Monoclinic Y5HfP6 from first principles

The starting structure is a calculated one from the Alexandria database (agm006137126).

How was it computed?
We optimised the atoms and lattice with plane-wave r2SCAN in our DFT code, keeping the symmetry. For comparison we relaxed it with PBEsol (our DFT code) and the machine-learned potential MACE-MPA-0.

Computing times, on virtual CPUs of a shared AMD EPYC server
Method | k-points | One run
r2SCAN (our DFT code) | 6×6×5 | 2 min on 1 CPU
r2SCAN (GPAW) | 6×6×5 | not given
PBEsol (our DFT code) | 6×6×5 | 72 s on 1 CPU
TM (VASP) | 6×6×5 | not given
r2SCAN+SOC (our DFT code) | 6×6×5 | 4.9 min on 4 CPUs
HSE06 (our DFT code) | 6×6×5 | 71 s on 8 CPUs
MACE-MPA-0 | n/a | under 1 s on 1 CPU
One run is the wall time to compute the 12-atom cell from scratch, at fixed geometry with those k-points, plus any analysis of its bands, orbitals and charges, which differs between methods.

The formation energy's elemental references include orthorhombic P. The density of states is a broadened average over interpolated bands, and can be 20% or more from the value at the Fermi level itself.

Where are the atoms?
The crystal is monoclinic (C2/m). Its primitive cell in extended XYZ format, in Å:
12
Lattice="3.4251 -5.9313 -0.0007 3.4251 5.9313 -0.0007 -2.2869 0 6.4571" pbc="T T T"
P 0.084 0 4.8
P 4.479 0 1.656
P 3.38 -1.906 4.79
P 1.183 1.906 1.666
P 1.183 -1.906 1.666
P 3.38 1.906 4.79
Y 0 0 0
Y 3.425 -2.006 -0.001
Y 3.425 2.006 -0.001
Y 2.282 -3.963 3.228
Y 2.282 3.963 3.228
Hf 2.282 0 3.228

What is known of its stability?
At 0 K, PBEsol finds no imaginary vibration at the zone centre.

What does the calculation predict?
Property | r2SCAN | PBEsol | MACE-MPA-0
Formation energy (eV/atom) | −1.813 | −1.637 | −1.591
Volume per atom (Å³) | 21.86 | 21.04 | 21.84
Bulk modulus (GPa) | n/a | 101 | 99
Density of states within 0.4 eV of E_F (states/eV per atom) | 0.16 | 0.17 | n/a
Shear modulus (GPa) | n/a | 69 | 68
Debye temperature from elasticity (K) | n/a | 430 | 431
Highest phonon at Γ (cm⁻¹) | n/a | 327 | 318

It has no band gap in r2SCAN. It has none in HSE06 either.